Relaxed structures: ScCu2Al

In ScCu2Al, one Sc atom in 8 was replaced by Ti, Ta or W. All runs used one cell of 32 atoms, in which the atoms and the lattice relaxed.

Ti substituting for Sc in ScCu2Al (Fm-3m), 1 in 8, relaxed in r2SCAN (VASP):
{"group": "Fm-3m", "cell": {"a": 12.283}, "sites": [["Al", "8c", 0.25, 0.25, 0.25], ["Al", "24e", 0, 0, 0.2493], ["Cu", "32f", 0.1212, 0.1212, 0.1212], ["Cu", "32f", 0.1246, 0.1246, 0.3754], ["Sc", "4b", 0, 0, 0.5], ["Sc", "24d", 0, 0.25, 0.25], ["Ti", "4a", 0, 0, 0]]}

Ti substituting for Sc in ScCu2Al (Fm-3m), 1 in 8, relaxed in PBEsol (VASP):
{"group": "Fm-3m", "cell": {"a": 12.221}, "sites": [["Al", "8c", 0.25, 0.25, 0.25], ["Al", "24e", 0, 0, 0.2494], ["Cu", "32f", 0.1214, 0.1214, 0.1214], ["Cu", "32f", 0.1247, 0.1247, 0.3753], ["Sc", "4b", 0, 0, 0.5], ["Sc", "24d", 0, 0.25, 0.25], ["Ti", "4a", 0, 0, 0]]}

Ta substituting for Sc in ScCu2Al (Fm-3m), 1 in 8, relaxed in r2SCAN (VASP):
{"group": "Fm-3m", "cell": {"a": 12.293}, "sites": [["Al", "8c", 0.25, 0.25, 0.25], ["Al", "24e", 0, 0, 0.2493], ["Cu", "32f", 0.1228, 0.1228, 0.1228], ["Cu", "32f", 0.1247, 0.1247, 0.3753], ["Sc", "4b", 0, 0, 0.5], ["Sc", "24d", 0, 0.25, 0.25], ["Ta", "4a", 0, 0, 0]]}

Ta substituting for Sc in ScCu2Al (Fm-3m), 1 in 8, relaxed in PBEsol (VASP):
{"group": "Fm-3m", "cell": {"a": 12.232}, "sites": [["Al", "8c", 0.25, 0.25, 0.25], ["Al", "24e", 0, 0, 0.2494], ["Cu", "32f", 0.123, 0.123, 0.123], ["Cu", "32f", 0.1248, 0.1248, 0.3752], ["Sc", "4b", 0, 0, 0.5], ["Sc", "24d", 0, 0.25, 0.25], ["Ta", "4a", 0, 0, 0]]}

W substituting for Sc in ScCu2Al (Fm-3m), 1 in 8, relaxed in r2SCAN (VASP):
{"group": "Fm-3m", "cell": {"a": 12.268}, "sites": [["Al", "8c", 0.25, 0.25, 0.25], ["Al", "24e", 0, 0, 0.249], ["Cu", "32f", 0.1217, 0.1217, 0.1217], ["Cu", "32f", 0.1249, 0.1249, 0.3751], ["Sc", "4b", 0, 0, 0.5], ["Sc", "24d", 0, 0.25, 0.25], ["W", "4a", 0, 0, 0]]}

W substituting for Sc in ScCu2Al (Fm-3m), 1 in 8, relaxed in PBEsol (VASP):
{"group": "Fm-3m", "cell": {"a": 12.209}, "sites": [["Al", "8c", 0.25, 0.25, 0.25], ["Al", "24e", 0, 0, 0.249], ["Cu", "32f", 0.1221, 0.1221, 0.1221], ["Cu", "32f", 0.1249, 0.1249, 0.3751], ["Sc", "4b", 0, 0, 0.5], ["Sc", "24d", 0, 0.25, 0.25], ["W", "4a", 0, 0, 0]]}
